Relaxed structures: ScAl2Si2

The amount of Mn in ScAl2Si2 was varied, by putting it in place of one Sc atom in cells of 70, 45 and 30 atoms. In each cell the atoms and the lattice relaxed.

ScAl2Si2 (P-3m1), relaxed in PBEsol:
{"group": "P-3m1", "cell": {"a": 4.118, "c": 6.167}, "sites": [["Al", "2d", "1/3", "2/3", 0.349], ["Sc", "1a", 0, 0, 0], ["Si", "2d", "1/3", "2/3", 0.7589]]}

ScAl2Si2 (P-3m1), relaxed in HSE06:
{"group": "P-3m1", "cell": {"a": 4.127, "c": 6.23}, "sites": [["Al", "2d", "1/3", "2/3", 0.3498], ["Sc", "1a", 0, 0, 0], ["Si", "2d", "1/3", "2/3", 0.7549]]}

Mn substituting for Sc in ScAl2Si2 (P-3m1), 7.14% Mn, spin-polarized, relaxed in PBEsol:
{"group": "P-3", "cell": {"a": 10.863, "c": 12.339}, "sites": [["Al", "2d", "1/3", "2/3", 0.3269], ["Al", "2d", "1/3", "2/3", 0.8242], ["Al", "6g", 0.0475, 0.8105, 0.319], ["Al", "6g", 0.0476, 0.81, 0.8287], ["Al", "6g", 0.0944, 0.6233, 0.1735], ["Al", "6g", 0.0948, 0.619, 0.6745], ["Mn", "1a", 0, 0, 0], ["Sc", "1b", 0, 0, 0.5], ["Sc", "6g", 0.1419, 0.427, 0.4996], ["Sc", "6g", 0.1454, 0.4341, 0.0002], ["Si", "2d", "1/3", "2/3", 0.1232], ["Si", "2d", "1/3", "2/3", 0.6191], ["Si", "6g", 0.0466, 0.8138, 0.1111], ["Si", "6g", 0.0476, 0.8107, 0.6217], ["Si", "6g", 0.0945, 0.6179, 0.8788], ["Si", "6g", 0.0946, 0.6207, 0.3794]]}

Mn substituting for Sc in ScAl2Si2 (P-3m1), 7.14% Mn, spin-polarized, relaxed in HSE06:
{"group": "P-3", "cell": {"a": 10.905, "c": 12.484}, "sites": [["Al", "2d", "1/3", "2/3", 0.3264], ["Al", "2d", "1/3", "2/3", 0.824], ["Al", "6g", 0.0479, 0.8097, 0.3216], ["Al", "6g", 0.048, 0.8102, 0.8274], ["Al", "6g", 0.0948, 0.6204, 0.1757], ["Al", "6g", 0.095, 0.6192, 0.6749], ["Mn", "1a", 0, 0, 0], ["Sc", "1b", 0, 0, 0.5], ["Sc", "6g", 0.142, 0.4269, 0.5], ["Sc", "6g", 0.1451, 0.4335, 0.0001], ["Si", "2d", "1/3", "2/3", 0.1245], ["Si", "2d", "1/3", "2/3", 0.6218], ["Si", "6g", 0.0477, 0.8103, 0.6235], ["Si", "6g", 0.0479, 0.8106, 0.118], ["Si", "6g", 0.0949, 0.6195, 0.3782], ["Si", "6g", 0.095, 0.6183, 0.8771]]}

Mn substituting for Sc in ScAl2Si2 (P-3m1), 11.1% Mn, spin-polarized, relaxed in PBEsol:
{"group": "R-3m", "cell": {"a": 12.307, "c": 18.483}, "sites": [["Al", "18h", 0.1075, 0.5538, 0.2183], ["Al", "18h", 0.1107, 0.2214, 0.2128], ["Al", "18h", 0.1111, 0.2222, 0.8856], ["Mn", "3a", 0, 0, 0], ["Sc", "6c", 0, 0, 0.3334], ["Sc", "18f", 0, 0.338, 0], ["Si", "18h", 0.1088, 0.2176, 0.0742], ["Si", "18h", 0.1104, 0.2207, 0.7476], ["Si", "18h", 0.1104, 0.5552, 0.0817]]}

Mn substituting for Sc in ScAl2Si2 (P-3m1), 11.1% Mn, spin-polarized, relaxed in HSE06:
{"group": "R-3m", "cell": {"a": 12.356, "c": 18.739}, "sites": [["Al", "18h", 0.1103, 0.5552, 0.2168], ["Al", "18h", 0.1109, 0.5555, 0.551], ["Al", "18h", 0.1109, 0.2219, 0.2146], ["Mn", "3a", 0, 0, 0], ["Sc", "6c", 0, 0, 0.3328], ["Sc", "18f", 0, 0.3367, 0], ["Si", "18h", 0.1106, 0.2213, 0.0791], ["Si", "18h", 0.1107, 0.2214, 0.7486], ["Si", "18h", 0.1108, 0.5554, 0.082]]}

Mn substituting for Sc in ScAl2Si2 (P-3m1), 16.7% Mn, spin-polarized, relaxed in PBEsol:
{"group": "P-31m", "cell": {"a": 7.101, "c": 12.302}, "sites": [["Al", "6k", 0, 0.331, 0.6792], ["Al", "6k", 0, 0.3404, 0.1716], ["Mn", "1a", 0, 0, 0], ["Sc", "1b", 0, 0, 0.5], ["Sc", "2c", "1/3", "2/3", 0], ["Sc", "2d", "1/3", "2/3", 0.5], ["Si", "6k", 0, 0.3227, 0.8861], ["Si", "6k", 0, 0.3353, 0.3787]]}

Mn substituting for Sc in ScAl2Si2 (P-3m1), 16.7% Mn, spin-polarized, relaxed in HSE06:
{"group": "P-31m", "cell": {"a": 7.139, "c": 12.481}, "sites": [["Al", "6k", 0, 0.3334, 0.6769], ["Al", "6k", 0, 0.3343, 0.1746], ["Mn", "1a", 0, 0, 0], ["Sc", "1b", 0, 0, 0.5], ["Sc", "2c", "1/3", "2/3", 0], ["Sc", "2d", "1/3", "2/3", 0.5], ["Si", "6k", 0, 0.3308, 0.8801], ["Si", "6k", 0, 0.3336, 0.3776]]}
